Hexagonal KSrSiO3F from first principles

This crystal was derived from KSrCO3F (P-6m2) by replacing C by Si.

Structure relaxed by PBEsol in the program VASP. Also run on that structure: the hybrid B3LYP (VASP) and SCAN (GPAW). Relaxed separately: the machine-learned potential SevenNet-0.

Computing times, on virtual CPUs of a shared Intel Xeon server
Method | k-points | One run
PBEsol (VASP) | 5×5×5 | not given
SCAN (GPAW) | 5×5×5 | 2.3 min on 4 CPUs
B3LYP (VASP) | 3×3×3 | not given
SevenNet-0 | n/a | under 1 s on 1 CPU
One run is the wall time to compute the 7-atom cell from scratch, at fixed geometry with those k-points, plus any analysis of its bands, orbitals and charges, which differs between methods.

A machine-learned potential finds that this structure, once disturbed, distorts and gains at least 42 meV per atom.

Property | Method and value
Band gap (eV) | PBEsol gives 2.92, B3LYP gives 4.85, SCAN gives 3.39
Formation energy (eV/atom) | PBEsol gives −2.684, SevenNet-0 gives −2.676
Volume per atom (Å³) | PBEsol gives 18.06, SevenNet-0 gives 18.98
Harmonic-mean electron mass (m_e) | PBEsol gives 0.570
Long-wavelength refractive index | PBEsol gives 1.57
Highest TO phonon at Γ (cm⁻¹) | PBEsol gives 1110, SevenNet-0 gives 1080

In PBEsol the gap is nearly direct; the valence edge is mainly O p.

At 0 K, PBEsol finds it unstable, with imaginary vibration at the zone centre (down to 120i cm⁻¹).

data_KSrSiO3F
_symmetry_space_group_name_H-M 'P-6m2'
_symmetry_Int_Tables_number 187
_cell_length_a 5.635
_cell_length_b 5.635
_cell_length_c 4.599
_cell_angle_alpha 90
_cell_angle_beta 90
_cell_angle_gamma 120
loop_
_atom_site_label
_atom_site_fract_x
_atom_site_fract_y
_atom_site_fract_z
Si1 0 0 0.5
O1 0.3233 0.1617 0.5
F1 0.3333 0.6667 0
K1 0.6667 0.3333 0
Sr1 0.3333 0.6667 0.5

K has 6 O at 2.85 Å; Si has 3 O at 1.58 Å.